Hexagonal TiNi3Ge2 from first principles

The starting structure is a calculated one from the Alexandria database (agm002322451).

How was it computed?
Structure relaxed by r2SCAN in the program VASP. Relaxed separately: PBEsol (Quantum ESPRESSO) and the machine-learned potential SevenNet-0.

Computing times, on virtual CPUs of a shared Intel Xeon server
Method | k-points | One run
r2SCAN (VASP) | 9×9×3 | not given
r2SCAN (GPAW) | 9×9×3 | 4.6 min on 8 CPUs
PBEsol (Quantum ESPRESSO) | 9×9×3 | not given
SCAN (GPAW) | 9×9×3 | 4.8 min on 6 CPUs
TM (VASP) | 9×9×3 | not given
SevenNet-0 | n/a | under 1 s on 1 CPU
One run is the wall time to compute the 12-atom cell from scratch, at fixed geometry with those k-points, plus any analysis of its bands, orbitals and charges, which differs between methods.

The properties listed below are for a state with no moment on Ni. The density of states is a broadened average over interpolated bands, and can be 20% or more from the value at the Fermi level itself. The k-mesh alone can make changes of about 3% in the density of states, so its trend here is hardly resolved.

Where are the atoms?
The crystal is hexagonal (P63/mmc). Its primitive cell in extended XYZ format, in Å:
12
Lattice="0 2.0024 -3.4683 0 2.0024 3.4683 10.8609 0 0" pbc="T T T"
Ti 2.715 0 0
Ti 8.146 0 0
Ni 0 0 0
Ni 5.43 0 0
Ni 1.411 2.002 1.156
Ni 9.45 2.002 -1.156
Ni 6.841 2.002 -1.156
Ni 4.02 2.002 1.156
Ge 6.526 2.002 1.156
Ge 4.334 2.002 -1.156
Ge 1.096 2.002 -1.156
Ge 9.765 2.002 1.156

What does the calculation predict?
Formation energy (eV/atom): r2SCAN gives −0.441, PBEsol gives −0.506, SevenNet-0 gives −0.517
Volume per atom (Å³): r2SCAN gives 12.57, PBEsol gives 12.41, SevenNet-0 gives 12.92
Bulk modulus (GPa): SevenNet-0 gives 163
Density of states within 0.4 eV of E_F (states/eV per atom): r2SCAN gives 0.68, PBEsol gives 0.71

It has no band gap in r2SCAN, and the states at the Fermi level are mainly Ni d and Ti d.

What is known of its stability?
At 0 K, SevenNet-0 finds no imaginary vibration in a supercell of 48 atoms.